Relaxed structures: MgHg2Se2Te

In MgHg2Se2Te, every Mg atom was replaced by Be, Cd or Sn. Each began in the structure of MgHg2Se2Te, and the atoms and the lattice relaxed within its symmetry.

MgHg2Se2Te (Imm2), relaxed in PBEsol (our DFT code):
{"group": "Imm2", "cell": {"a": 4.409, "b": 13.164, "c": 6.189}, "sites": [["Hg", "4d", 0, 0.3293, 0.0118], ["Mg", "2a", 0, 0, 0.9726], ["Se", "4d", 0, 0.1668, 0.7555], ["Te", "2b", 0, 0.5, 0.7428]]}

MgHg2Se2Te (Imm2), relaxed in CAM-B3LYP (our DFT code):
{"group": "Imm2", "cell": {"a": 4.436, "b": 13.219, "c": 6.251}, "sites": [["Hg", "4d", 0, 0.3296, 0.9902], ["Mg", "2a", 0, 0, 0.0245], ["Se", "4d", 0, 0.165, 0.2427], ["Te", "2b", 0, 0.5, 0.2597]]}

MgHg2Se2Te (Imm2), relaxed in vdW-DF-cx (SIESTA):
{"group": "Imm2", "cell": {"a": 4.47, "b": 13.278, "c": 6.22}, "sites": [["Hg", "4d", 0, 0.332, 0.0159], ["Mg", "2a", 0, 0, 0.9678], ["Se", "4d", 0, 0.1682, 0.7561], ["Te", "2b", 0, 0.5, 0.7382]]}

MgHg2Se2Te (Imm2), relaxed in LDA (CP2K):
{"group": "Imm2", "cell": {"a": 4.386, "b": 13.072, "c": 6.153}, "sites": [["Hg", "4d", 0, 0.3277, 0.9875], ["Mg", "2a", 0, 0, 0.0263], ["Se", "4d", 0, 0.167, 0.2465], ["Te", "2b", 0, 0.5, 0.2558]]}

BeHg2Se2Te (Imm2), relaxed in r2SCAN (our DFT code):
{"group": "Imm2", "cell": {"a": 4.214, "b": 12.443, "c": 6.104}, "sites": [["Be", "2a", 0, 0, 0.0282], ["Hg", "4d", 0, 0.3377, 0.9893], ["Se", "4d", 0, 0.1513, 0.2188], ["Te", "2b", 0, 0.5, 0.3056]]}

BeHg2Se2Te (Imm2), relaxed in HSE06 (our DFT code):
{"group": "Imm2", "cell": {"a": 4.208, "b": 12.431, "c": 6.082}, "sites": [["Be", "2a", 0, 0, 0.9731], ["Hg", "4d", 0, 0.337, 0.0105], ["Se", "4d", 0, 0.1512, 0.7805], ["Te", "2b", 0, 0.5, 0.695]]}

BeHg2Se2Te (Imm2), relaxed in CAM-B3LYP (our DFT code):
{"group": "Imm2", "cell": {"a": 4.22, "b": 12.474, "c": 6.092}, "sites": [["Be", "2a", 0, 0, 0.9728], ["Hg", "4d", 0, 0.3368, 0.0098], ["Se", "4d", 0, 0.1511, 0.7801], ["Te", "2b", 0, 0.5, 0.6974]]}

CdHg2Se2Te (Imm2), relaxed in PBEsol (our DFT code):
{"group": "Imm2", "cell": {"a": 4.424, "b": 13.256, "c": 6.232}, "sites": [["Cd", "2a", 0, 0, 0.9771], ["Hg", "4d", 0, 0.3277, 0.0104], ["Se", "4d", 0, 0.1682, 0.7512], ["Te", "2b", 0, 0.5, 0.7497]]}

CdHg2Se2Te (Imm2), relaxed in r2SCAN (our DFT code):
{"group": "Imm2", "cell": {"a": 4.466, "b": 13.374, "c": 6.286}, "sites": [["Cd", "2a", 0, 0, 0.9769], ["Hg", "4d", 0, 0.3276, 0.0102], ["Se", "4d", 0, 0.1681, 0.7514], ["Te", "2b", 0, 0.5, 0.7499]]}

CdHg2Se2Te (Imm2), relaxed in HSE06 (our DFT code):
{"group": "Imm2", "cell": {"a": 4.463, "b": 13.359, "c": 6.286}, "sites": [["Cd", "2a", 0, 0, 0.9785], ["Hg", "4d", 0, 0.3274, 0.0094], ["Se", "4d", 0, 0.1682, 0.7507], ["Te", "2b", 0, 0.5, 0.7512]]}

CdHg2Se2Te (Imm2), relaxed in CAM-B3LYP (our DFT code):
{"group": "Imm2", "cell": {"a": 4.465, "b": 13.372, "c": 6.305}, "sites": [["Cd", "2a", 0, 0, 0.0206], ["Hg", "4d", 0, 0.3278, 0.9912], ["Se", "4d", 0, 0.1679, 0.2487], ["Te", "2b", 0, 0.5, 0.2496]]}

SnHg2Se2Te (Imm2), relaxed in PBEsol (our DFT code):
{"group": "Imm2", "cell": {"a": 4.432, "b": 16.249, "c": 4.657}, "sites": [["Hg", "4d", 0, 0.3328, 0.0033], ["Se", "4d", 0, 0.1747, 0.8199], ["Sn", "2a", 0, 0, 0.8351], ["Te", "2b", 0, 0.5, 0.7687]]}

SnHg2Se2Te (Imm2), relaxed in r2SCAN (our DFT code) (doubtful: it relaxed to a cell whose proportions differ from the given one's by over 8%):
{"group": "Imm2", "cell": {"a": 4.422, "b": 15.881, "c": 5.234}, "sites": [["Hg", "4d", 0, 0.3323, 0.995], ["Se", "4d", 0, 0.178, 0.2037], ["Sn", "2a", 0, 0, 0.1182], ["Te", "2b", 0, 0.5, 0.2344]]}

CdHg2Se2Te (Imm2), held on the lattice of MgHg2Se2Te, relaxed in PBEsol (our DFT code):
{"group": "Imm2", "cell": {"a": 4.409, "b": 13.163, "c": 6.189}, "sites": [["Cd", "2a", 0, 0, 0.9771], ["Hg", "4d", 0, 0.3277, 0.0111], ["Se", "4d", 0, 0.1682, 0.7508], ["Te", "2b", 0, 0.5, 0.7492]]}

CdHg2Se2Te (Imm2), held on the lattice of MgHg2Se2Te, relaxed in r2SCAN (our DFT code):
{"group": "Imm2", "cell": {"a": 4.446, "b": 13.226, "c": 6.234}, "sites": [["Cd", "2a", 0, 0, 0.9772], ["Hg", "4d", 0, 0.3277, 0.0114], ["Se", "4d", 0, 0.1682, 0.7505], ["Te", "2b", 0, 0.5, 0.749]]}

CdHg2Se2Te (Imm2), held on the lattice of MgHg2Se2Te, relaxed in HSE06 (our DFT code):
{"group": "Imm2", "cell": {"a": 4.436, "b": 13.221, "c": 6.236}, "sites": [["Cd", "2a", 0, 0, 0.0216], ["Hg", "4d", 0, 0.3274, 0.9896], ["Se", "4d", 0, 0.1683, 0.2498], ["Te", "2b", 0, 0.5, 0.2495]]}

CdHg2Se2Te (Imm2), held on the lattice of MgHg2Se2Te, relaxed in CAM-B3LYP (our DFT code):
{"group": "Imm2", "cell": {"a": 4.436, "b": 13.219, "c": 6.25}, "sites": [["Cd", "2a", 0, 0, 0.9793], ["Hg", "4d", 0, 0.328, 0.0099], ["Se", "4d", 0, 0.1681, 0.7507], ["Te", "2b", 0, 0.5, 0.7495]]}
